Crystal record: Hf5ZrN6 (P-6)

This crystal was modelled from ZrO (P-62m) by replacing O by N, then replacing 83.3% of the Zr by Hf in an ordered pattern.

r2SCAN: meta-GGA DFT (VASP), gave the structure
PBEsol: plane-wave DFT (Quantum ESPRESSO), relaxed for itself
PET-OMat-S: machine-learned potential, relaxed for itself
v2-sregTM: meta-GGA DFT (VASP), at the r2SCAN geometry

Computing times, on virtual CPUs of a shared Intel Xeon server
Method | k-points | One run
r2SCAN (VASP) | 7×7×6 | not given
PBEsol (Quantum ESPRESSO) | 7×7×6 | 2.5 min on 8 CPUs
v2-sregTM (VASP) | 7×7×6 | not given
PET-OMat-S | n/a | under 1 s on 1 CPU
One run is the wall time to compute the 12-atom cell from scratch, at fixed geometry with those k-points, plus any analysis of its bands, orbitals and charges, which differs between methods.

v2-sregTM is a simplified and regularised form of Tao and Mo's meta-GGA. The density of states is a broadened average over interpolated bands, and can be 20% or more from the value at the Fermi level itself.

Hexagonal, P-6 (No. 174), with a = 5.395 Å, c = 6.069 Å
N 6l (0.0019, 0.4029, 0.246)
Hf 2g (0, 0, 0.253), 1c (1/3, 2/3, 0), 1d (1/3, 2/3, 1/2), 1e (2/3, 1/3, 0)
Zr 1f (2/3, 1/3, 1/2)

At 0 K, PET-OMat-S finds no imaginary vibration in a supercell of 48 atoms. Its r2SCAN energy of mixing from ZrN and HfN in the P-62m structure is +8 meV/atom.

Property | r2SCAN | PBEsol | PET-OMat-S | v2-sregTM
Formation energy (eV/atom) | −1.715 | −1.644 | −1.577 | n/a
Volume per atom (Å³) | 12.75 | 12.57 | 12.86 | n/a
Bulk modulus (GPa) | n/a | n/a | 219 | n/a
Density of states within 0.4 eV of E_F (states/eV per atom) | 0.49 | 0.54 | n/a | 0.53

It has no band gap in r2SCAN.